Relaxed structures: LiLaSb2

In LiLaSb2, one La atom in 8 was replaced by Ca, Y or Ba. All runs used one cell of 32 atoms, in which the atoms and the lattice relaxed.

LiLaSb2 (P4/nmm), relaxed in PBEsol (VASP):
{"group": "P4/nmm", "origin": 2, "cell": {"a": 4.335, "c": 10.922}, "sites": [["La", "2c", 0.25, 0.25, 0.7378], ["Li", "2a", 0.25, 0.75, 0], ["Sb", "2b", 0.25, 0.75, 0.5], ["Sb", "2c", 0.25, 0.25, 0.1607]]}

Ca substituting for La in LiLaSb2 (P4/nmm), 1 in 8, relaxed in PBEsol (VASP):
32
Lattice="0 8.6833 0.0063 -8.6837 0 0 4.3418 4.3496 10.8199" pbc="T T T"
Li 0 0.02 0.006
Li -6.533 2.17 0.008
Li -2.15 2.17 0.008
Li 0 4.32 0.01
Sb -6.511 4.342 1.719
Sb -2.173 4.342 1.719
Sb -6.511 8.679 1.723
Sb -2.173 8.679 1.723
La -4.342 2.169 2.808
Ca 0 2.167 2.802
La -4.342 6.51 2.816
La 0 6.51 2.812
Sb -6.511 2.194 5.397
Sb -2.173 2.194 5.397
Sb -4.342 4.324 5.41
Sb 0 4.33 5.4
Sb -2.168 6.535 5.41
Sb 2.168 6.535 5.41
Sb -4.342 8.673 5.412
Sb 0 8.668 5.402
La -2.168 4.349 7.994
La 2.168 4.349 7.994
La -2.169 8.696 7.998
La 2.169 8.696 7.998
Sb -4.342 6.521 9.059
Sb 0 6.522 9.089
Sb -4.342 10.864 9.093
Sb 0 10.863 9.087
Li 0 4.35 10.814
Li 0 8.69 10.818
Li -2.171 10.862 10.82
Li 2.171 10.862 10.82

Y substituting for La in LiLaSb2 (P4/nmm), 1 in 8, relaxed in PBEsol (VASP):
{"group": "I4mm", "cell": {"a": 8.646, "c": 21.735}, "sites": [["La", "2a", 0, 0, 0.8802], ["La", "4b", 0, 0.5, 0.3807], ["La", "8c", 0.2494, 0.2494, 0.6185], ["Li", "8d", 0, 0.2462, 0.25], ["Li", "8d", 0, 0.2528, 0.7512], ["Sb", "2a", 0, 0, 0.1674], ["Sb", "2a", 0, 0, 0.6721], ["Sb", "4b", 0, 0.5, 0.17], ["Sb", "8c", 0.2458, 0.2458, 0.3317], ["Sb", "8d", 0, 0.2484, 0.4984], ["Sb", "8d", 0, 0.2496, 0.9993], ["Y", "2a", 0, 0, 0.3829]]}

Ba substituting for La in LiLaSb2 (P4/nmm), 1 in 8, relaxed in PBEsol (VASP):
32
Lattice="0 8.7272 0 -8.7243 0 0.0172 4.3404 4.3636 10.925" pbc="T T T"
Li -6.517 2.18 0.022
Li -2.218 2.18 0.016
Li -0.01 4.393 0.01
Li -0.01 8.694 0.01
Sb -6.482 4.425 1.692
Sb -2.246 4.425 1.695
Sb -6.482 8.662 1.692
Sb -2.246 8.662 1.695
Ba 0.003 2.18 2.809
La -4.363 2.18 2.868
La -4.365 6.543 2.891
La -0.002 6.543 2.86
Sb -4.414 4.352 5.505
Sb -0.061 4.393 5.528
Sb -6.537 6.543 5.503
Sb -2.15 6.543 5.503
Sb -4.414 8.735 5.505
Sb -0.061 8.694 5.528
Sb -6.486 10.907 5.531
Sb -2.194 10.907 5.535
La -2.221 4.369 8.107
La 2.157 4.37 8.09
La -2.221 8.718 8.107
La 2.157 8.717 8.09
Sb -0.028 10.907 9.094
Sb -4.395 6.543 9.237
Sb -0.03 6.543 9.173
Sb -4.396 10.907 9.181
Li -0.023 8.76 10.881
Li -2.175 10.907 10.884
Li 2.12 10.907 10.879
Li -0.023 13.054 10.881
